Relaxed structures: Hf3Zr2CN4

One point defect at a time was put into Hf3Zr2CN4: Zr vacancy (site 1 of 2); Hf vacancy (site 2 of 3). The perfect cell has 30 atoms. Its lattice was held, and the atoms relaxed.

A neutral Zr vacancy (site 1 of 2) in Hf3Zr2CN4 (R3m), 30-atom cell, relaxed in r2SCAN:
29
Lattice="0 5.6052 0 -4.8543 2.8026 0 1.6181 0.9342 13.199" pbc="T T T"
Zr -1.618 2.803 0.026
Zr -3.236 5.605 0.026
N 0 3.673 1.352
N -3.181 3.769 1.351
N -1.673 6.571 1.352
Zr -0.001 1.8 2.565
Zr -1.559 4.705 2.565
Zr -3.296 7.507 2.565
N -1.619 2.803 3.942
N -3.236 5.604 3.942
N 0 5.605 3.985
Hf -3.243 3.733 5.291
Hf 0 3.745 5.298
Hf -1.611 6.535 5.298
C 0.001 1.867 6.611
C -1.618 4.671 6.611
C -3.237 7.475 6.611
Hf -1.62 2.804 7.904
Hf -3.236 5.603 7.904
Hf 0.002 5.606 7.915
N -3.237 3.736 9.28
N 0 3.739 9.303
N -1.616 6.538 9.303
Hf 0.044 1.845 10.626
Hf -1.661 4.646 10.625
Hf -3.235 7.523 10.626
N -1.563 2.771 11.771
N -0.055 5.573 11.773
N -3.236 5.669 11.771

A neutral Zr vacancy (site 1 of 2) in Hf3Zr2CN4 (R3m), 30-atom cell, relaxed in PBEsol:
29
Lattice="0 5.5711 0 -4.8248 2.7856 0 1.6083 0.9285 13.1026" pbc="T T T"
Zr -1.608 2.786 0.017
Zr -3.216 5.571 0.017
N -3.167 3.743 1.335
N 0 3.657 1.336
N -1.658 6.528 1.336
Zr 0 1.794 2.55
Zr -1.554 4.674 2.55
Zr -3.271 7.459 2.55
N -1.61 2.787 3.908
N -3.216 5.569 3.908
N 0 5.571 3.948
Hf -3.223 3.71 5.245
Hf 0 3.721 5.252
Hf -1.602 6.496 5.252
C 0.001 1.855 6.561
C -1.608 4.643 6.561
C -3.218 7.43 6.561
Hf -1.611 2.787 7.855
Hf -3.217 5.568 7.855
Hf 0.002 5.572 7.865
N -3.217 3.714 9.205
N 0 3.716 9.232
N -1.606 6.498 9.232
Hf 0.044 1.833 10.547
Hf -1.652 4.618 10.546
Hf -3.216 7.478 10.547
N -1.559 2.758 11.706
N -0.05 5.543 11.707
N -3.216 5.628 11.706

A neutral Hf vacancy (site 2 of 3) in Hf3Zr2CN4 (R3m), 30-atom cell, relaxed in r2SCAN:
29
Lattice="0 5.6052 0 -4.8543 2.8026 0 1.6181 0.9342 13.199" pbc="T T T"
Zr 0 0.003 0.017
Zr -1.616 2.801 0.017
Zr -3.24 5.603 0.01
N -3.237 3.738 1.326
N 0.001 3.735 1.326
N -1.619 6.539 1.325
Zr -0.003 1.867 2.619
Zr -1.615 4.669 2.609
Zr -3.236 7.478 2.609
N -1.617 2.802 3.948
N 0 5.607 3.948
N -3.237 5.605 3.978
Hf 0.036 3.716 5.341
Hf -3.236 3.779 5.341
Hf -1.655 6.518 5.341
C -0.076 1.825 6.572
C -1.542 4.627 6.572
C -3.236 7.562 6.572
Hf -1.618 2.803 7.868
Hf 0 5.606 7.868
N -3.236 3.64 9.374
N -0.084 3.785 9.374
N -1.534 6.588 9.374
Hf 0.037 1.89 10.509
Hf -1.655 4.692 10.508
Hf -3.236 7.431 10.508
N -1.618 2.802 11.805
N -3.236 5.605 11.815
N 0 5.605 11.805

A neutral Hf vacancy (site 2 of 3) in Hf3Zr2CN4 (R3m), 30-atom cell, relaxed in PBEsol:
29
Lattice="0 5.5711 0 -4.8248 2.7856 0 1.6083 0.9285 13.1026" pbc="T T T"
Zr 0 0.002 0.011
Zr -1.606 2.784 0.011
Zr -3.22 5.569 0.005
N -3.217 3.716 1.312
N 0.001 3.713 1.312
N -1.609 6.499 1.312
Zr -0.002 1.856 2.602
Zr -1.605 4.641 2.593
Zr -3.216 7.431 2.593
N -1.608 2.785 3.919
N -3.217 5.571 3.947
N 0 5.572 3.919
Hf 0.033 3.695 5.296
Hf -3.216 3.752 5.296
Hf -1.642 6.48 5.296
C -0.064 1.82 6.529
C -1.544 4.606 6.529
C -3.216 7.503 6.529
Hf -1.608 2.786 7.824
Hf 0 5.571 7.824
N -3.217 3.627 9.292
N -0.076 3.758 9.292
N -1.533 6.543 9.293
Hf 0.039 1.879 10.434
Hf -1.647 4.665 10.433
Hf -3.217 7.384 10.433
N -1.608 2.785 11.728
N -3.216 5.571 11.743
N 0 5.571 11.728
